Relaxed structures: Ti3Te

The outermost plane of Ti on both faces of a (111) film of Ti3Te was replaced by Zr, Sn or Hf. The film has 12 atoms in its cell. They relaxed, at the in-plane lattice that an earlier step gave it.

A (111) film of Ti3Te, about 7 Å thick, relaxed in PBEsol:
12
Lattice="5.776 0 0 -2.888 5.0021 0 0 0 17.7162" pbc="T T F"
Te 2.888 1.667 6.313
Ti 0 1.667 6.626
Ti -1.444 4.169 6.626
Ti 1.444 4.169 6.626
Ti 1.444 0.834 8.858
Ti 4.332 0.834 8.858
Te 0 3.335 8.858
Ti 2.888 3.335 8.858
Ti 2.888 0 11.091
Ti -1.444 2.501 11.091
Ti 1.444 2.501 11.091
Te 0 0 11.403

A (111) film of Ti3Te, about 7 Å thick, relaxed in r2SCAN:
12
Lattice="5.776 0 0 -2.888 5.0021 0 0 0 17.7162" pbc="T T F"
Te 2.888 1.667 6.255
Ti 0 1.669 6.585
Ti -1.443 4.168 6.585
Ti 1.443 4.168 6.585
Ti 1.444 0.834 8.858
Ti 4.332 0.834 8.858
Te 0 3.335 8.858
Ti 2.888 3.335 8.858
Ti -1.443 2.502 11.131
Ti 1.443 2.502 11.131
Ti 0 5.001 11.131
Te 0 0 11.461

A (111) film of Ti3Te, about 7 Å thick, with Zr for the outermost Ti, relaxed in PBEsol:
12
Lattice="5.776 0 0 -2.888 5.0021 0 0 0 18.091" pbc="T T F"
Te 2.888 1.667 6.299
Zr 0 1.684 6.622
Zr -1.429 4.16 6.622
Zr 1.429 4.16 6.622
Ti 1.444 0.834 9.045
Ti 4.332 0.834 9.045
Te 0 3.335 9.045
Ti 2.888 3.335 9.045
Zr -1.429 2.509 11.469
Zr 1.429 2.509 11.469
Zr 0 4.985 11.469
Te 0 0 11.792

A (111) film of Ti3Te, about 7 Å thick, with Zr for the outermost Ti, relaxed in r2SCAN:
12
Lattice="5.776 0 0 -2.888 5.0021 0 0 0 18.091" pbc="T T F"
Te 2.888 1.667 6.202
Zr 0 1.688 6.582
Zr -1.426 4.158 6.582
Zr 1.426 4.158 6.582
Ti 1.444 0.834 9.045
Ti 4.332 0.834 9.045
Te 0 3.335 9.045
Ti 2.888 3.335 9.045
Zr -1.426 2.511 11.509
Zr 1.426 2.511 11.509
Zr 0 4.982 11.509
Te 0 0 11.889

A (111) film of Ti3Te, about 7 Å thick, with Sn for the outermost Ti, relaxed in PBEsol:
12
Lattice="5.776 0 0 -2.888 5.0021 0 0 0 18.091" pbc="T T F"
Sn 0 1.657 6.071
Sn -1.453 4.173 6.071
Sn 1.453 4.173 6.071
Te 2.888 1.667 6.912
Ti 1.444 0.834 9.045
Ti 4.332 0.834 9.045
Te 0 3.335 9.045
Ti 2.888 3.335 9.045
Te 0 0 11.179
Sn 2.888 0.01 12.02
Sn 1.453 2.496 12.02
Sn 4.323 2.496 12.02

A (111) film of Ti3Te, about 7 Å thick, with Hf for the outermost Ti, relaxed in PBEsol:
12
Lattice="5.776 0 0 -2.888 5.0021 0 0 0 18.091" pbc="T T F"
Te 2.888 1.667 6.317
Hf 0 1.674 6.648
Hf -1.438 4.165 6.648
Hf 1.438 4.165 6.648
Ti 1.444 0.834 9.045
Ti 4.332 0.834 9.045
Te 0 3.335 9.045
Ti 2.888 3.335 9.045
Hf -1.438 2.504 11.443
Hf 1.438 2.504 11.443
Hf 0 4.996 11.443
Te 0 0 11.774

A (111) film of Ti3Te, about 7 Å thick, with Hf for the outermost Ti, relaxed in r2SCAN:
12
Lattice="5.776 0 0 -2.888 5.0021 0 0 0 18.091" pbc="T T F"
Te 2.888 1.667 6.244
Hf 0 1.676 6.614
Hf -1.437 4.164 6.614
Hf 1.437 4.164 6.614
Ti 1.444 0.834 9.045
Ti 4.332 0.834 9.045
Te 0 3.335 9.045
Ti 2.888 3.335 9.045
Hf -1.437 2.505 11.477
Hf 1.437 2.505 11.477
Hf 0 4.994 11.477
Te 0 0 11.847
